Crystal record: CoPtNi3 (I4mm)

The starting structure is that of Ni (Fm-3m), with 1/5 of the Ni replaced by Co and 1/5 of the Ni replaced by Pt in one ordered arrangement.

Structure relaxed by PBEsol in our DFT code. Also run on that structure: the hybrid HSE06 (our DFT code) and r2SCAN (VASP). Relaxed separately: the machine-learned potential MACE-MPA-0.

Computing times, on virtual CPUs of a shared AMD EPYC server
Method | k-points | One run
PBEsol (our DFT code) | 14×14×14 | 2.5 min on 1 CPU
r2SCAN (VASP) | 14×14×14 | not given
TM (VASP) | 14×14×14 | not given
HISS (our DFT code) | 13×13×13 | 2.3 min on 16 CPUs
HSE06 (our DFT code) | 13×13×13 | 2.1 min on 16 CPUs
MACE-MPA-0 | n/a | under 1 s on 1 CPU
PBEsol+DMFT (w2dynamics) | 14×14×14 | not given
One run is the wall time to compute the 5-atom cell from scratch, at fixed geometry with those k-points, plus any analysis of its bands, orbitals and charges, which differs between methods. DMFT's k-points and times are for primitive cells, which can have fewer atoms, and one run covers its bands and all the iterations of its loop.

HSE06 tends to make a metal's bands too wide and its moments too large, so a GGA is often nearer to measurement. The density of states is a broadened average over interpolated bands, and can be 20% or more from the value at the Fermi level itself. Bulk CoPtNi3 was computed with parallel spins. At its relaxed geometry under PBEsol, one antiparallel start ends within 15 meV per magnetic atom, so the true order is left open.

The crystal is tetragonal, I4mm (No. 107), with a = 2.577 Å, c = 17.297 Å. Its sites are Co 2a (0, 0, 0.2030); Ni 2a (0, 0, 0.6092), 2a (0, 0, 0.7962), 2a (0, 0, 0.3919); Pt 2a (0, 0, 0.9997).

At 0 K, PBEsol finds no imaginary vibration at the zone centre.

Formation energy (eV/atom): PBEsol gives 0.006, MACE-MPA-0 gives −0.012
Spin moment per atom (μB): PBEsol gives 0.76, HSE06 gives 1.01, r2SCAN gives 0.87
Volume per atom (Å³): PBEsol gives 11.48, MACE-MPA-0 gives 12.13
Bulk modulus (GPa): PBEsol gives 240, MACE-MPA-0 gives 215
Density of states at E_F (states/eV per atom): PBEsol gives 1.44, HSE06 gives 0.38, r2SCAN gives 1.22
Shear modulus (GPa): PBEsol gives 104, MACE-MPA-0 gives 94
Debye temperature from elasticity (K): PBEsol gives 427, MACE-MPA-0 gives 409
Highest phonon at Γ (cm⁻¹): PBEsol gives 268, MACE-MPA-0 gives 246

It has no band gap in PBEsol, and the states at the Fermi level are mainly Ni d. It has none in HISS or HSE06 either. The force field EAM disagrees on the shear modulus, giving 62 GPa. Dynamical mean-field theory (PBEsol+DMFT in w2dynamics; U = 7.3 eV and J = 0.88 eV on Co d; U = 8.5 eV and J = 0.93 eV on Ni d) describes the paramagnet at 600 K. Such results depend on U and J. The paramagnet is a metal whose quasiparticles are damped, so its mass enhancement is rough. It has a mass enhancement of 2.7 and unscreened d moments of up to 1.4 μB.